Relaxed structures: InGaPSb

In InGaPSb, every Sb atom was replaced by As or Bi. Each began in the structure of InGaPSb, and the atoms and the lattice relaxed within its symmetry.

InGaPSb (P3m1), relaxed in WC (GPAW):
{"group": "P3m1", "cell": {"a": 4.225, "c": 6.967}, "sites": [["Ga", "1b", "1/3", "2/3", 0.4918], ["In", "1c", "2/3", "1/3", 0.0317], ["P", "1b", "1/3", "2/3", 0.1489], ["Sb", "1c", "2/3", "1/3", 0.6275]]}

InGaPSb (P3m1), relaxed in r2SCAN+D3(BJ) (GPAW):
{"group": "P3m1", "cell": {"a": 4.218, "c": 6.96}, "sites": [["Ga", "1b", "1/3", "2/3", 0.4919], ["In", "1c", "2/3", "1/3", 0.0313], ["P", "1b", "1/3", "2/3", 0.1501], ["Sb", "1c", "2/3", "1/3", 0.6267]]}

InGaPAs (P3m1), relaxed in WC (GPAW):
{"group": "P3m1", "cell": {"a": 4.077, "c": 6.717}, "sites": [["As", "1b", "1/3", "2/3", 0.3743], ["Ga", "1a", 0, 0, 0.4944], ["In", "1b", "1/3", "2/3", 0.9823], ["P", "1a", 0, 0, 0.849]]}

InGaPAs (P3m1), relaxed in r2SCAN+D3(BJ) (GPAW):
{"group": "P3m1", "cell": {"a": 4.064, "c": 6.705}, "sites": [["As", "1c", "2/3", "1/3", 0.3749], ["Ga", "1b", "1/3", "2/3", 0.4944], ["In", "1c", "2/3", "1/3", 0.9829], ["P", "1b", "1/3", "2/3", 0.8478]]}

InGaPAs (P3m1), relaxed in HSE06 (VASP):
{"group": "P3m1", "cell": {"a": 4.081, "c": 6.72}, "sites": [["As", "1c", "2/3", "1/3", 0.6249], ["Ga", "1b", "1/3", "2/3", 0.5051], ["In", "1c", "2/3", "1/3", 0.0178], ["P", "1b", "1/3", "2/3", 0.1522]]}

InGaPBi (P3m1), relaxed in r2SCAN (our DFT code):
{"group": "P3m1", "cell": {"a": 4.311, "c": 7.118}, "sites": [["Bi", "1c", "2/3", "1/3", 0.628], ["Ga", "1b", "1/3", "2/3", 0.4842], ["In", "1c", "2/3", "1/3", 0.0376], ["P", "1b", "1/3", "2/3", 0.1501]]}

InGaPBi (P3m1), relaxed in PBEsol (our DFT code):
{"group": "P3m1", "cell": {"a": 4.297, "c": 7.078}, "sites": [["Bi", "1c", "2/3", "1/3", 0.6288], ["Ga", "1b", "1/3", "2/3", 0.4836], ["In", "1c", "2/3", "1/3", 0.0391], ["P", "1b", "1/3", "2/3", 0.1485]]}

InGaPBi (P3m1), relaxed in WC (GPAW):
{"group": "P3m1", "cell": {"a": 4.296, "c": 7.084}, "sites": [["Bi", "1b", "1/3", "2/3", 0.3707], ["Ga", "1a", 0, 0, 0.5151], ["In", "1b", "1/3", "2/3", 0.9613], ["P", "1a", 0, 0, 0.8529]]}

InGaPBi (P3m1), relaxed in r2SCAN+D3(BJ) (GPAW):
{"group": "P3m1", "cell": {"a": 4.284, "c": 7.084}, "sites": [["Bi", "1c", "2/3", "1/3", 0.6284], ["Ga", "1b", "1/3", "2/3", 0.4854], ["In", "1c", "2/3", "1/3", 0.0372], ["P", "1b", "1/3", "2/3", 0.149]]}

InGaPBi (P3m1), relaxed in HSE06 (VASP):
{"group": "P3m1", "cell": {"a": 4.307, "c": 7.102}, "sites": [["Bi", "1c", "2/3", "1/3", 0.6284], ["Ga", "1b", "1/3", "2/3", 0.4845], ["In", "1c", "2/3", "1/3", 0.0378], ["P", "1b", "1/3", "2/3", 0.1493]]}

InGaPBi (P3m1), held on the lattice of InGaPSb, relaxed in r2SCAN (our DFT code):
{"group": "P3m1", "cell": {"a": 4.241, "c": 6.991}, "sites": [["Bi", "1c", "2/3", "1/3", 0.371], ["Ga", "1a", 0, 0, 0.5157], ["In", "1c", "2/3", "1/3", 0.9623], ["P", "1a", 0, 0, 0.8509]]}

InGaPBi (P3m1), held on the lattice of InGaPSb, relaxed in PBEsol (our DFT code):
{"group": "P3m1", "cell": {"a": 4.224, "c": 6.958}, "sites": [["Bi", "1b", "1/3", "2/3", 0.6298], ["Ga", "1c", "2/3", "1/3", 0.4836], ["In", "1b", "1/3", "2/3", 0.0389], ["P", "1c", "2/3", "1/3", 0.1477]]}

InGaPBi (P3m1), held on the lattice of InGaPSb, relaxed in WC (GPAW):
{"group": "P3m1", "cell": {"a": 4.225, "c": 6.967}, "sites": [["Bi", "1c", "2/3", "1/3", 0.3698], ["Ga", "1a", 0, 0, 0.5148], ["In", "1c", "2/3", "1/3", 0.9618], ["P", "1a", 0, 0, 0.8536]]}

InGaPBi (P3m1), held on the lattice of InGaPSb, relaxed in r2SCAN+D3(BJ) (GPAW):
{"group": "P3m1", "cell": {"a": 4.218, "c": 6.96}, "sites": [["Bi", "1c", "2/3", "1/3", 0.3708], ["Ga", "1a", 0, 0, 0.5144], ["In", "1c", "2/3", "1/3", 0.9627], ["P", "1a", 0, 0, 0.8521]]}

InGaPBi (P3m1), held on the lattice of InGaPSb, relaxed in HSE06 (VASP):
{"group": "P3m1", "cell": {"a": 4.243, "c": 6.985}, "sites": [["Bi", "1c", "2/3", "1/3", 0.3708], ["Ga", "1a", 0, 0, 0.5154], ["In", "1c", "2/3", "1/3", 0.9621], ["P", "1a", 0, 0, 0.8517]]}
